Relaxed structures from a DFT study of W on Al's site in AlP (F-43m)

They can include metastable forms, forms that only their symmetry keeps from distorting, and reference structures, such as a clean host or a free molecule. Many lattices were held, and may come from another functional.

A supercell with the defect (31 Al, 32 P and 1 W atoms, charge +1, net moment 2 μB), relaxed in r2SCAN:
64
Lattice="0 10.945 0 -10.945 0 0 0 0 10.945" pbc="T T T"
Al -5.472 0.001 0
W 0.001 0 -0.001
Al -2.756 2.757 0.026
Al -5.472 5.473 0
Al 0 5.473 0
Al -8.188 8.189 0.026
P -9.577 1.368 1.369
P -4.112 1.368 1.369
P -6.841 4.104 1.372
P -1.369 4.111 1.369
P -9.577 6.833 1.369
P -4.105 6.84 1.372
P -6.834 9.576 1.369
P -1.369 9.576 1.369
Al -5.473 2.74 2.739
Al -8.205 5.472 2.739
Al -2.739 5.474 2.739
Al -5.471 8.206 2.739
Al -2.756 0.027 2.756
Al -0.026 2.757 2.756
Al -10.918 8.189 2.756
Al -8.188 10.92 2.756
P -6.841 1.371 4.105
P -1.369 1.368 4.112
P -9.574 4.104 4.105
P -4.106 4.105 4.106
P -6.84 6.839 4.106
P -1.372 6.84 4.105
P -9.577 9.576 4.112
P -4.105 9.573 4.105
Al -5.472 0 5.472
Al 0 0.001 5.472
Al -8.205 2.74 5.471
Al -2.739 2.74 5.473
Al -5.472 5.473 5.472
Al 0 5.473 5.472
Al -8.205 8.206 5.473
Al -2.739 8.206 5.471
P -9.577 1.368 6.834
P -4.105 1.371 6.841
P -6.84 4.105 6.84
P -1.372 4.104 6.841
P -9.574 6.84 6.841
P -4.106 6.839 6.84
P -6.841 9.573 6.841
P -1.369 9.576 6.834
Al -8.188 0.027 8.188
Al -5.471 2.74 8.205
Al -10.918 2.757 8.188
Al -8.205 5.474 8.205
Al -2.739 5.472 8.205
Al -5.473 8.206 8.205
Al -0.026 8.189 8.188
Al -2.756 10.92 8.188
P -6.834 1.368 9.577
P -1.369 1.368 9.577
P -9.577 4.111 9.577
P -4.105 4.104 9.574
P -6.841 6.84 9.574
P -1.369 6.833 9.577
P -9.577 9.576 9.577
P -4.112 9.576 9.577
Al -8.188 2.757 10.918
Al -2.756 8.189 10.918

A supercell with the defect (107 Al, 108 P and 1 W atoms, charge +1, net moment 2 μB), relaxed in r2SCAN:
216
Lattice="0 16.4175 0 -16.4175 0 0 0 0 16.4175" pbc="T T T"
Al -10.932 0 0
Al -5.485 0 0
Al -8.209 2.739 0
Al -2.759 2.759 0.029
Al -5.475 5.475 0.003
Al 0 5.485 0
Al -13.678 8.209 0
Al -8.209 8.209 0
Al -2.739 8.209 0
Al -10.942 10.943 0.003
Al 0 10.932 0
Al -13.659 13.659 0.029
Al -8.209 13.679 0
P -15.049 1.368 1.369
P -9.574 1.369 1.369
P -4.116 1.369 1.369
P -12.313 4.104 1.371
P -6.842 4.106 1.368
P -1.369 4.115 1.369
P -15.049 6.843 1.369
P -9.577 6.84 1.368
P -4.106 6.842 1.368
P -12.312 9.575 1.368
P -6.84 9.578 1.368
P -1.369 9.574 1.369
P -15.049 12.302 1.369
P -9.576 12.312 1.368
P -4.104 12.314 1.372
P -12.302 15.049 1.369
P -6.843 15.048 1.369
P -1.366 15.051 1.366
Al -8.209 0 2.739
Al -10.939 2.736 2.736
Al -5.481 2.743 2.743
Al -13.681 5.478 2.736
Al -8.209 5.475 2.737
Al -2.743 5.481 2.743
Al -10.943 8.208 2.737
Al -5.474 8.21 2.737
Al 0 8.209 2.739
Al -13.675 10.936 2.743
Al -8.208 10.943 2.737
Al -2.736 10.94 2.736
Al -10.936 13.675 2.743
Al -5.478 13.681 2.736
Al -2.758 0.028 2.758
Al -0.029 2.759 2.759
Al -16.39 13.659 2.758
Al -13.659 16.389 2.759
P -12.313 1.372 4.104
P -6.842 1.368 4.106
P -1.369 1.369 4.116
P -15.046 4.104 4.104
P -9.577 4.104 4.105
P -4.105 4.105 4.105
P -12.313 6.84 4.105
P -6.841 6.841 4.105
P -1.368 6.842 4.106
P -15.05 9.575 4.106
P -9.577 9.576 4.105
P -4.105 9.577 4.105
P -12.313 12.312 4.105
P -6.84 12.313 4.105
P -1.372 12.314 4.104
P -15.049 15.048 4.116
P -9.576 15.049 4.106
P -4.104 15.046 4.104
Al -5.475 0.003 5.475
Al 0 0 5.485
Al -13.681 2.736 5.478
Al -8.209 2.738 5.474
Al -2.743 2.743 5.481
Al -10.944 5.473 5.473
Al -5.474 5.475 5.474
Al -0.003 5.475 5.475
Al -13.68 8.208 5.474
Al -8.209 8.209 5.474
Al -2.737 8.21 5.474
Al -16.415 10.943 5.475
Al -10.943 10.943 5.474
Al -5.473 10.944 5.473
Al -13.675 13.675 5.481
Al -8.208 13.68 5.474
Al -2.736 13.681 5.478
Al -10.942 16.414 5.475
P -15.049 1.369 6.843
P -9.577 1.368 6.84
P -4.106 1.368 6.842
P -12.313 4.104 6.84
P -6.841 4.105 6.841
P -1.368 4.106 6.842
P -15.049 6.84 6.84
P -9.577 6.84 6.841
P -4.105 6.841 6.841
P -12.313 9.576 6.841
P -6.841 9.577 6.841
P -1.368 9.578 6.84
P -15.05 12.312 6.842
P -9.577 12.313 6.841
P -4.105 12.313 6.84
P -12.312 15.049 6.842
P -6.84 15.049 6.84
P -1.369 15.048 6.843
Al -13.678 0 8.209
Al -8.209 0 8.208
Al -2.739 0 8.209
Al -10.943 2.738 8.208
Al -5.474 2.738 8.209
Al 0 2.739 8.209
Al -13.68 5.474 8.208
Al -8.209 5.474 8.209
Al -2.737 5.475 8.209
Al -10.944 8.209 8.209
Al -5.474 8.209 8.209
Al 0 8.209 8.209
Al -13.68 10.943 8.209
Al -8.209 10.944 8.209
Al -2.737 10.943 8.208
Al -10.943 13.68 8.209
Al -5.474 13.68 8.208
Al 0 13.679 8.209
P -12.312 1.368 9.576
P -6.84 1.368 9.577
P -1.369 1.369 9.574
P -15.05 4.106 9.576
P -9.577 4.105 9.577
P -4.105 4.105 9.577
P -12.313 6.841 9.577
P -6.841 6.84 9.577
P -1.368 6.84 9.577
P -15.049 9.577 9.577
P -9.577 9.577 9.577
P -4.105 9.576 9.577
P -12.313 12.313 9.577
P -6.841 12.313 9.577
P -1.368 12.312 9.576
P -15.049 15.049 9.574
P -9.577 15.049 9.577
P -4.106 15.049 9.576
Al -10.942 0.003 10.942
Al 0 0 10.932
Al -13.675 2.743 10.936
Al -8.208 2.738 10.943
Al -2.736 2.736 10.94
Al -16.415 5.475 10.942
Al -10.943 5.475 10.943
Al -5.473 5.473 10.944
Al -13.68 8.209 10.943
Al -8.209 8.209 10.944
Al -2.737 8.208 10.943
Al -10.944 10.944 10.944
Al -5.474 10.943 10.943
Al -0.003 10.943 10.942
Al -13.681 13.681 10.94
Al -8.209 13.68 10.943
Al -2.743 13.675 10.936
Al -5.475 16.414 10.942
P -15.049 1.369 12.303
P -9.576 1.368 12.312
P -4.104 1.372 12.313
P -12.312 4.105 12.312
P -6.84 4.104 12.313
P -1.371 4.104 12.313
P -15.05 6.842 12.312
P -9.577 6.841 12.313
P -4.105 6.84 12.313
P -12.313 9.577 12.313
P -6.841 9.576 12.313
P -1.368 9.575 12.312
P -15.046 12.313 12.313
P -9.577 12.313 12.313
P -4.105 12.312 12.313
P -12.313 15.046 12.313
P -6.842 15.049 12.312
P -1.369 15.048 12.302
Al -13.658 0.028 13.658
Al -8.209 0 13.678
Al -10.936 2.743 13.675
Al -5.478 2.736 13.681
Al -16.39 2.759 13.659
Al -13.675 5.481 13.675
Al -8.208 5.474 13.68
Al -2.736 5.478 13.681
Al -10.943 8.209 13.68
Al -5.474 8.208 13.68
Al 0 8.209 13.678
Al -13.681 10.939 13.681
Al -8.209 10.943 13.68
Al -2.743 10.936 13.675
Al -10.94 13.681 13.681
Al -5.481 13.675 13.675
Al -0.029 13.659 13.659
Al -2.759 16.389 13.659
P -12.303 1.369 15.049
P -6.843 1.369 15.049
P -1.369 1.368 15.049
P -15.049 4.115 15.049
P -9.576 4.106 15.05
P -4.104 4.104 15.046
P -12.312 6.842 15.05
P -6.84 6.84 15.049
P -1.369 6.843 15.049
P -15.049 9.574 15.049
P -9.577 9.577 15.049
P -4.106 9.575 15.05
P -12.313 12.313 15.046
P -6.842 12.312 15.05
P -1.369 12.302 15.049
P -15.049 15.048 15.049
P -9.574 15.049 15.049
P -4.116 15.048 15.049
W -16.416 0.002 16.416
Al -13.659 2.759 16.39
Al -10.942 5.475 16.415
Al -5.475 10.943 16.415
Al -2.758 13.659 16.39

A supercell with the defect (31 Al, 32 P and 1 W atoms, charge +1, net moment 2 μB), relaxed in HSE06 with r2SCAN's correction to the forces for the k-mesh:
64
Lattice="0 10.9393 0 -10.9393 0 0 0 0 10.9393" pbc="T T T"
Al -5.469 0.001 0
W 0.001 0 -0.001
Al -2.754 2.755 0.026
Al -5.469 5.47 -0.001
Al 0 5.47 0
Al -8.184 8.185 0.027
P -9.573 1.366 1.367
P -4.11 1.368 1.369
P -6.838 4.102 1.371
P -1.369 4.109 1.369
P -9.572 6.829 1.369
P -4.103 6.837 1.371
P -6.83 9.571 1.369
P -1.367 9.572 1.368
Al -5.47 2.739 2.738
Al -8.201 5.469 2.738
Al -2.738 5.471 2.738
Al -5.468 8.201 2.738
Al -2.755 0.027 2.755
Al -0.026 2.755 2.754
Al -10.912 8.185 2.755
Al -8.184 10.913 2.755
P -6.838 1.37 4.102
P -1.369 1.368 4.11
P -9.569 4.101 4.102
P -4.104 4.102 4.104
P -6.837 6.836 4.104
P -1.371 6.837 4.103
P -9.572 9.571 4.11
P -4.102 9.568 4.102
Al -5.469 0.001 5.469
Al 0 0.001 5.469
Al -8.2 2.739 5.468
Al -2.738 2.739 5.47
Al -5.469 5.47 5.469
Al 0.001 5.47 5.469
Al -8.201 8.202 5.47
Al -2.738 8.201 5.468
P -9.572 1.368 6.83
P -4.102 1.37 6.838
P -6.837 4.102 6.837
P -1.371 4.102 6.838
P -9.569 6.837 6.838
P -4.104 6.836 6.837
P -6.838 9.569 6.838
P -1.369 9.571 6.83
Al -8.184 0.028 8.184
Al -5.468 2.739 8.2
Al -10.912 2.756 8.184
Al -8.201 5.471 8.2
Al -2.738 5.469 8.2
Al -5.47 8.202 8.201
Al -0.027 8.185 8.184
Al -2.754 10.913 8.184
P -6.83 1.368 9.572
P -1.367 1.366 9.573
P -9.572 4.11 9.572
P -4.102 4.101 9.569
P -6.838 6.837 9.569
P -1.369 6.829 9.572
P -9.573 9.572 9.573
P -4.11 9.571 9.572
Al -8.184 2.756 10.912
Al -2.755 8.185 10.912

A supercell with the defect (31 Al, 32 P and 1 W atoms, charge +1, net moment 2 μB), relaxed in PBEsol with r2SCAN's correction to the forces for the k-mesh:
64
Lattice="0 10.9427 0 -10.9427 0 0 0 0 10.9427" pbc="T T T"
Al -5.471 0.001 -0.001
Al -2.751 2.754 0.025
Al -5.471 5.471 0
Al 0.001 5.472 -0.001
Al -8.188 8.191 0.025
W -0.002 10.94 0.002
P -9.586 1.357 1.356
P -4.111 1.368 1.368
P -6.841 4.102 1.373
P -1.368 4.111 1.368
P -9.575 6.831 1.368
P -4.103 6.839 1.372
P -6.831 9.575 1.368
P -1.36 9.583 1.36
Al -5.471 2.739 2.739
Al -8.204 5.472 2.739
Al -2.738 5.471 2.738
Al -5.471 8.204 2.738
Al -2.755 0.029 2.754
Al -0.025 2.754 2.751
Al -10.914 8.188 2.755
Al -8.189 10.918 2.752
P -6.841 1.37 4.103
P -1.368 1.368 4.111
P -9.573 4.102 4.103
P -4.105 4.104 4.105
P -6.839 6.838 4.105
P -1.372 6.839 4.103
P -9.575 9.575 4.111
P -4.103 9.57 4.103
Al -5.471 0 5.471
Al 0.001 0.001 5.471
Al -8.203 2.74 5.47
Al -2.739 2.739 5.471
Al -5.471 5.472 5.471
Al 0 5.471 5.471
Al -8.204 8.204 5.471
Al -2.738 8.204 5.471
P -9.575 1.368 6.832
P -4.103 1.37 6.841
P -6.839 4.104 6.839
P -1.373 4.102 6.841
P -9.573 6.839 6.841
P -4.105 6.838 6.839
P -6.841 9.57 6.841
P -1.368 9.575 6.831
Al -8.188 0.027 8.188
Al -5.47 2.74 8.203
Al -10.916 2.755 8.188
Al -8.203 5.472 8.203
Al -2.739 5.472 8.204
Al -5.471 8.204 8.204
Al -0.025 8.191 8.188
Al -2.751 10.918 8.189
P -6.832 1.368 9.575
P -1.356 1.357 9.586
P -9.575 4.111 9.575
P -4.103 4.102 9.573
P -6.841 6.839 9.573
P -1.368 6.831 9.575
P -9.586 9.586 9.586
P -4.111 9.575 9.575
Al -8.188 2.755 10.916
Al -2.755 8.188 10.914
